Crystal record: WMo3S6Se2 (Pmm2)

The starting structure is that of MoS2 (P6_3/mmc), with 1/4 of the Mo replaced by W and 1/4 of the S replaced by Se in one ordered arrangement.

How was it computed?
The geometry is from r2SCAN+D3(BJ) (VASP, 450 eV cutoff) under symmetry constraints. Single-point runs followed with the hybrid HSE06@PBE (GPAW).

Computing times, on virtual CPUs of a shared server
Method | k-points | One run
r2SCAN+D3(BJ) (VASP) | 8×2×5 | not given
r2SCAN+D3(BJ) (GPAW) | 8×2×5 | 6 min on 8 CPUs
r2SCAN+rVV10 (VASP) | 8×2×5 | not given
HSE06@PBE (GPAW) | 4×1×3 | 2 min on 2 CPUs
One run is the wall time to compute the 12-atom cell from scratch, at fixed geometry with those k-points, plus any analysis of its bands, orbitals and charges, which differs between methods.

The HSE06@PBE k-mesh misses a band edge, which was reached by a step of 0.22 eV along the r2SCAN+D3(BJ) bands. Spin-orbit coupling is left out of the properties listed below, though the crystal holds W. The formation energy's elemental references include the S8 molecule. In r2SCAN+D3(BJ), the conduction edge lies off the points of symmetry and was only roughly located, which at times puts the electron mass 10% or more off.

Where are the atoms?
The crystal is orthorhombic (Pmm2). Its primitive cell in extended XYZ format, in Å:
12
Lattice="3.2011 0 0 0 0 -12.5497 0 5.542 0" pbc="T T T"
S 0 4.621 -4.728
S 0 4.621 -7.822
S 1.601 1.839 -4.728
S 0 0.929 -1.551
S 1.601 1.839 -7.822
S 0 0.929 -10.999
Se 1.601 3.695 -1.684
Se 1.601 3.695 -10.866
Mo 0 4.652 0
Mo 1.601 3.697 -6.275
Mo 1.601 1.82 0
W 0 0.915 -6.275

What does the calculation predict?
Property | Method and value
Band gap (eV) | r2SCAN+D3(BJ) gives 0.94, HSE06@PBE gives 1.35
Formation energy (eV/atom) | r2SCAN+D3(BJ) gives −0.958
Volume per atom (Å³) | r2SCAN+D3(BJ) gives 18.55
Harmonic-mean electron mass (m_e) | r2SCAN+D3(BJ) gives 0.556

In r2SCAN+D3(BJ) the gap is indirect; the conduction edge is mainly Mo d and W d. The tight-binding model GFN1-xTB disagrees on the harmonic-mean electron mass, giving 0.784 m_e.

What is known of its stability?
At 0 K, the machine-learned potential PET-MAD-S 1.6+D3(BJ) finds no imaginary vibration in a supercell of 24 atoms.